Computed properties of CaPbB4C4 (I422)

CaPbB4C4 was modelled from CaB2C2 (I4/mcm) by replacing 50% of the Ca by Pb in an ordered pattern.

GPAW relaxed the cell in PBE, with GPAW's PBE PAW data sets, plane waves to 550 eV, Gaussian smearing of 0.02 eV. That geometry also served for the hybrid HSE06 (VASP) and r2SCAN (VASP). A copy was also relaxed with the machine-learned potential SevenNet-0.

Computing times, on virtual CPUs of a shared server
Method | k-points | One run
PBE (GPAW) | 6×6×6 | 64 s on 2 CPUs
r2SCAN (VASP) | 6×6×6 | not given
HSE06 (VASP) | 4×4×4 | not given
SevenNet-0 | n/a | under 1 s on 1 CPU
One run is the wall time to compute the 10-atom cell from scratch, at fixed geometry with those k-points, plus any analysis of its bands, orbitals and charges, which differs between methods.

The HSE06 k-mesh misses a band edge, which was reached by a step of 0.37 eV along the PBE bands. Spin-orbit coupling is left out of the properties listed below, though the crystal holds Pb. The formation energy's elemental references include diamond-cubic C. In PBE, the conduction edge lies off the points of symmetry and was only roughly located, which at times puts the electron mass 10% or more off.

Tetragonal, I422 (No. 97), with a = 5.381 Å, c = 8.089 Å
B 8j (0.140, 0.360, 1/4)
C 8j (0.342, 0.158, 1/4)
Pb 2b (0, 0, 1/2)
Ca 2a (0, 0, 0)

Property | Method and value
Band gap (eV) | PBE gives 0.30, HSE06 gives 0.72, r2SCAN gives 0.49
Formation energy (eV/atom) | PBE gives −0.002, SevenNet-0 gives −0.057
Volume per atom (Å³) | PBE gives 11.71, SevenNet-0 gives 11.60
Bulk modulus (GPa) | PBE gives 128, SevenNet-0 gives 102
Harmonic-mean electron mass (m_e) | PBE gives 0.291
Harmonic-mean hole mass (m_e) | PBE gives 0.43
Shear modulus (GPa) | PBE gives 73, SevenNet-0 gives 39
Debye temperature from elasticity (K) | PBE gives 567, SevenNet-0 gives 418

In PBE the gap is indirect; the valence edge is mainly C p and Pb s.

At 0 K, PBE finds no imaginary vibration at the zone centre, though SevenNet-0 finds a vibration that is very soft or unstable.